Relaxed structures: TaWSi4

Films of TaWSi4 were cut with (110) or (101) faces. Each has the bulk's composition, and bare surfaces. The in-plane lattice was held at the bulk's, and all atoms relaxed.

TaWSi4 (P4/mmm), relaxed in SOGGA (VASP):
{"group": "P4/mmm", "cell": {"a": 3.215, "c": 7.979}, "sites": [["Si", "2g", 0, 0, 0.336], ["Si", "2h", 0.5, 0.5, 0.1707], ["Ta", "1a", 0, 0, 0], ["W", "1d", 0.5, 0.5, 0.5]]}

The (110) surface of TaWSi4 (P4/mmm), 11.4 Å film, relaxed in SOGGA (VASP):
30
Lattice="7.9789 0 0 0 4.5468 0 0 0 22.1221" pbc="T T F"
Si 1.39 0 6.461
Si 6.589 0 6.461
Ta 0 2.273 6.502
Si 2.736 2.273 6.542
Si 5.243 2.273 6.542
W 3.989 0 6.69
Si 1.348 2.273 8.744
Si 6.631 2.273 8.744
Ta 0 0 8.753
Si 2.674 0 8.797
Si 5.305 0 8.797
W 3.989 2.273 8.847
Si 1.351 0 11.061
W 3.989 0 11.061
Si 6.628 0 11.061
Ta 0 2.273 11.061
Si 2.66 2.273 11.061
Si 5.319 2.273 11.061
Si 2.674 0 13.325
Si 5.305 0 13.325
W 3.989 2.273 13.275
Ta 0 0 13.369
Si 1.348 2.273 13.378
Si 6.631 2.273 13.378
W 3.989 0 15.432
Ta 0 2.273 15.62
Si 2.736 2.273 15.58
Si 5.243 2.273 15.58
Si 1.39 0 15.661
Si 6.589 0 15.661

The (101) surface of TaWSi4 (P4/mmm), 12.0 Å film, relaxed in r2SCAN (our DFT code):
24
Lattice="8.6111 0 0 0 3.2357 0 0 0 23.9834" pbc="T T F"
Si 4.792 0 6.626
Si 0.684 1.618 6.636
Ta 7.377 0 7.48
W 3.055 1.618 7.603
Si 5.554 1.618 8.414
Si 1.28 0 8.465
Si 3.711 0 9.481
Si 8.085 1.618 9.479
Ta 6.207 0 10.478
W 1.893 1.618 10.509
Si 0.075 0 11.503
Si 4.332 1.618 11.479
Si 2.5 0 12.481
Si 6.854 1.618 12.505
Ta 4.98 0 13.505
W 0.683 1.618 13.474
Si 7.476 0 14.502
Si 3.102 1.618 14.505
Si 1.296 0 15.518
Si 5.633 1.618 15.569
W 8.131 1.618 16.381
Ta 3.81 0 16.504
Si 1.892 1.618 17.347
Si 6.395 0 17.357

The (101) surface of TaWSi4 (P4/mmm), 12.0 Å film, relaxed in PBEsol (our DFT code):
24
Lattice="8.6142 0 0 0 3.2252 0 0 0 23.9834" pbc="T T F"
Si 4.785 0 6.633
Si 0.68 1.613 6.638
Ta 7.37 0 7.49
W 3.045 1.613 7.616
Si 5.545 1.613 8.428
Si 1.269 0 8.477
Si 3.709 0 9.493
Si 8.077 1.613 9.484
Ta 6.205 0 10.484
W 1.889 1.613 10.514
Si 0.071 0 11.501
Si 4.333 1.613 11.48
Si 2.506 0 12.483
Si 6.857 1.613 12.503
Ta 4.986 0 13.499
W 0.687 1.613 13.469
Si 7.481 0 14.49
Si 3.114 1.613 14.5
Si 1.308 0 15.507
Si 5.645 1.613 15.556
W 8.145 1.613 16.368
Ta 3.821 0 16.493
Si 1.896 1.613 17.346
Si 6.406 0 17.35

The (101) surface of TaWSi4 (P4/mmm), 12.0 Å film, relaxed in SOGGA (VASP):
24
Lattice="8.6023 0 0 0 3.2151 0 0 0 23.9834" pbc="T T F"
Si 4.778 0 6.648
Si 0.676 1.608 6.651
Ta 7.354 0 7.498
W 3.036 1.608 7.624
Si 5.529 1.608 8.442
Si 1.26 0 8.49
Si 3.705 0 9.5
Si 8.066 1.608 9.489
Ta 6.195 0 10.488
W 1.885 1.608 10.517
Si 0.068 0 11.5
Si 4.323 1.608 11.48
Si 2.505 0 12.483
Si 6.852 1.608 12.504
Ta 4.98 0 13.495
W 0.688 1.608 13.467
Si 7.471 0 14.483
Si 3.11 1.608 14.495
Si 1.313 0 15.494
Si 5.646 1.608 15.541
W 8.139 1.608 16.359
Ta 3.822 0 16.486
Si 6.397 0 17.336
Si 1.897 1.608 17.332

The (101) surface of TaWSi4 (P4/mmm), 12.0 Å film, relaxed in r2SCAN+SOC (our DFT code):
24
Lattice="8.6083 0 0 0 3.2354 0 0 0 23.9834" pbc="T T F"
Si 4.794 0 6.625
Si 0.687 1.618 6.634
Ta 7.376 0 7.479
W 3.056 1.618 7.604
Si 5.553 1.618 8.417
Si 1.279 0 8.466
Si 3.711 0 9.483
Si 8.081 1.618 9.478
Ta 6.205 0 10.479
W 1.892 1.618 10.509
Si 0.075 0 11.502
Si 4.332 1.618 11.48
Si 2.5 0 12.482
Si 6.851 1.618 12.504
Ta 4.978 0 13.504
W 0.683 1.618 13.474
Si 7.472 0 14.501
Si 3.102 1.618 14.505
Si 1.296 0 15.518
Si 5.631 1.618 15.567
W 8.127 1.618 16.38
Ta 3.807 0 16.505
Si 1.888 1.618 17.349
Si 6.389 0 17.358
